Relaxed structures: NbIrCo

Films of NbIrCo were cut with (10-10) or (11-20) faces. Each has the bulk's composition, and bare surfaces. The in-plane lattice was held at the bulk's, and all atoms relaxed.

NbIrCo (P63/mmc), relaxed in LDA (SIESTA):
{"group": "P6_3/mmc", "cell": {"a": 4.19, "c": 5.287}, "sites": [["Co", "2d", "1/3", "2/3", 0.75], ["Ir", "2a", 0, 0, 0], ["Nb", "2c", "1/3", "2/3", 0.25]]}

The (10-10) surface of NbIrCo (P63/mmc), 10.9 Å film, relaxed in r2SCAN (VASP):
18
Lattice="4.2325 0 0 0 5.3484 0 0 0 22.7308" pbc="T T F"
Nb 0 1.337 6.604
Co 0 4.011 6.696
Ir 2.116 2.693 7.648
Ir 2.116 5.329 7.648
Co 0 1.337 8.858
Nb 0 4.011 8.957
Nb 2.116 1.337 10.092
Co 2.116 4.011 10.197
Ir 0 0 11.365
Ir 0 2.674 11.365
Co 2.116 1.337 12.534
Nb 2.116 4.011 12.639
Nb 0 1.337 13.773
Co 0 4.011 13.873
Ir 2.116 0.019 15.083
Ir 2.116 2.655 15.083
Co 0 1.337 16.035
Nb 0 4.011 16.127

The (10-10) surface of NbIrCo (P63/mmc), 10.9 Å film, relaxed in PBEsol (VASP):
18
Lattice="4.2135 0 0 0 5.3103 0 0 0 22.7308" pbc="T T F"
Nb 0 1.328 6.621
Co 0 3.983 6.698
Ir 2.107 2.673 7.665
Ir 2.107 5.292 7.665
Co 0 1.328 8.874
Nb 0 3.983 8.963
Nb 2.107 1.328 10.103
Co 2.107 3.983 10.195
Ir 0 0 11.365
Ir 0 2.655 11.365
Co 2.107 1.328 12.536
Nb 2.107 3.983 12.628
Nb 0 1.328 13.768
Co 0 3.983 13.856
Ir 2.107 0.018 15.066
Ir 2.107 2.637 15.066
Co 0 1.328 16.033
Nb 0 3.983 16.11

The (10-10) surface of NbIrCo (P63/mmc), 10.9 Å film, relaxed in LDA (SIESTA):
18
Lattice="4.19 0 0 0 5.2867 0 0 0 22.7308" pbc="T T F"
Nb 0 1.322 6.648
Co 0 3.965 6.73
Ir 2.095 2.66 7.695
Ir 2.095 5.27 7.695
Co 0 1.322 8.894
Nb 0 3.965 8.977
Nb 2.095 1.322 10.109
Co 2.095 3.965 10.202
Ir 0 0 11.365
Ir 0 2.643 11.365
Co 2.095 1.322 12.529
Nb 2.095 3.965 12.622
Nb 0 1.322 13.754
Co 0 3.965 13.837
Ir 2.095 0.017 15.035
Ir 2.095 2.627 15.035
Co 0 1.322 16.001
Nb 0 3.965 16.083

The (11-20) surface of NbIrCo (P63/mmc), 8.4 Å film, relaxed in r2SCAN (VASP):
24
Lattice="5.3484 0 0 0 7.331 0 0 0 19.3203" pbc="T T F"
Nb 4.011 1.246 6.489
Nb 1.337 6.085 6.489
Co 1.337 1.314 6.561
Ir 0 3.665 6.623
Ir 2.674 3.665 6.623
Co 4.011 6.017 6.561
Ir 0 0 8.531
Ir 2.674 0 8.531
Co 4.011 2.333 8.582
Nb 1.337 2.498 8.593
Nb 4.011 4.833 8.593
Co 1.337 4.998 8.582
Nb 4.011 1.168 10.727
Co 1.337 1.333 10.739
Co 4.011 5.998 10.739
Nb 1.337 6.163 10.727
Ir 0 3.665 10.789
Ir 2.674 3.665 10.789
Ir 0 0 12.697
Ir 2.674 0 12.697
Nb 1.337 2.419 12.832
Co 4.011 2.352 12.76
Nb 4.011 4.912 12.832
Co 1.337 4.979 12.76

The (11-20) surface of NbIrCo (P63/mmc), 8.4 Å film, relaxed in PBEsol (VASP):
24
Lattice="5.3103 0 0 0 7.298 0 0 0 19.3203" pbc="T T F"
Nb 3.983 1.241 6.496
Nb 1.328 6.057 6.496
Co 1.328 1.304 6.568
Ir 0 3.649 6.636
Ir 2.655 3.649 6.636
Co 3.983 5.994 6.568
Ir 0 0 8.531
Ir 2.655 0 8.531
Co 3.983 2.332 8.588
Nb 1.328 2.482 8.603
Nb 3.983 4.816 8.603
Co 1.328 4.966 8.588
Nb 3.983 1.167 10.718
Co 1.328 1.317 10.732
Co 3.983 5.981 10.732
Nb 1.328 6.131 10.718
Ir 0 3.649 10.79
Ir 2.655 3.649 10.79
Ir 0 0 12.685
Ir 2.655 0 12.685
Co 3.983 2.345 12.752
Nb 1.328 2.408 12.824
Nb 3.983 4.89 12.824
Co 1.328 4.953 12.752

The (11-20) surface of NbIrCo (P63/mmc), 8.4 Å film, relaxed in LDA (SIESTA):
24
Lattice="5.2867 0 0 0 7.2573 0 0 0 19.3203" pbc="T T F"
Nb 3.965 1.226 6.517
Nb 1.322 6.032 6.517
Co 1.322 1.293 6.583
Co 3.965 5.965 6.583
Ir 0 3.629 6.658
Ir 2.643 3.629 6.658
Ir 0 0 8.546
Ir 2.643 0 8.546
Co 3.965 2.325 8.603
Nb 1.322 2.465 8.604
Nb 3.965 4.792 8.604
Co 1.322 4.932 8.603
Nb 3.965 1.164 10.716
Co 1.322 1.304 10.717
Co 3.965 5.954 10.717
Nb 1.322 6.094 10.716
Ir 0 3.629 10.774
Ir 2.643 3.629 10.774
Ir 0 0 12.662
Ir 2.643 0 12.662
Co 3.965 2.336 12.737
Co 1.322 4.921 12.737
Nb 1.322 2.403 12.803
Nb 3.965 4.854 12.803
